Relaxed structures: CdTe

In CdTe, a fraction x of the Te atoms was replaced by Se. Every composition used one cell of 8 atoms with 4 of these sites, and the atoms and the lattice relaxed.

Cd2TeSe (P-4m2), relaxed in LDA (VASP):
{"group": "P-4m2", "cell": {"a": 4.407, "c": 6.209}, "sites": [["Cd", "2g", 0, 0.5, 0.2326], ["Se", "1a", 0, 0, 0], ["Te", "1c", 0.5, 0.5, 0.5]]}

Cd4TeSe3 (P-43m), relaxed in LDA (VASP):
{"group": "P-43m", "cell": {"a": 6.125}, "sites": [["Cd", "4e", 0.2414, 0.2414, 0.2414], ["Se", "3d", 0, 0, 0.5], ["Te", "1b", 0.5, 0.5, 0.5]]}

CdSe (F-43m), relaxed in LDA (VASP):
{"group": "F-43m", "cell": {"a": 6.024}, "sites": [["Cd", "4a", 0, 0, 0], ["Se", "4c", 0.25, 0.25, 0.25]]}
